Relaxed structures: In2CrO6

A uniaxial stress strained In2CrO6 along [0001]. Positive strain is tensile. Indices refer to the conventional cell of the ordered crystal (P-31m). The atoms and the rest of the lattice relaxed, so that the only stress is the imposed one.

In2CrO6 (P-31m), relaxed in PBEsol (VASP):
{"group": "P-31m", "cell": {"a": 5.208, "c": 4.278}, "sites": [["Cr", "1a", 0, 0, 0], ["In", "2d", "1/3", "2/3", 0.5], ["O", "6k", 0, 0.2949, 0.2363]]}

In2CrO6 (P-31m), -3% uniaxial strain along [0001], relaxed in PBEsol (VASP):
{"group": "P-31m", "cell": {"a": 5.253, "c": 4.15}, "sites": [["Cr", "1a", 0, 0, 0], ["In", "2d", "1/3", "2/3", 0.5], ["O", "6k", 0, 0.2946, 0.2377]]}

In2CrO6 (P-31m), -1.5% uniaxial strain along [0001], relaxed in PBEsol (VASP):
{"group": "P-31m", "cell": {"a": 5.23, "c": 4.214}, "sites": [["Cr", "1a", 0, 0, 0], ["In", "2d", "1/3", "2/3", 0.5], ["O", "6k", 0, 0.2947, 0.237]]}

In2CrO6 (P-31m), +1.5% uniaxial strain along [0001], relaxed in PBEsol (VASP):
{"group": "P-31m", "cell": {"a": 5.185, "c": 4.342}, "sites": [["Cr", "1a", 0, 0, 0], ["In", "2d", "1/3", "2/3", 0.5], ["O", "6k", 0, 0.2951, 0.2356]]}

In2CrO6 (P-31m), +3% uniaxial strain along [0001], relaxed in PBEsol (VASP):
{"group": "P-31m", "cell": {"a": 5.163, "c": 4.406}, "sites": [["Cr", "1a", 0, 0, 0], ["In", "2d", "1/3", "2/3", 0.5], ["O", "6k", 0, 0.2954, 0.2348]]}

In2CrO6 (P-31m), +3% uniaxial strain along [0001], other dimensions held, relaxed in PBEsol (VASP):
{"group": "P-31m", "cell": {"a": 5.208, "c": 4.406}, "sites": [["Cr", "1a", 0, 0, 0], ["In", "2d", "1/3", "2/3", 0.5], ["O", "6k", 0, 0.2944, 0.2356]]}
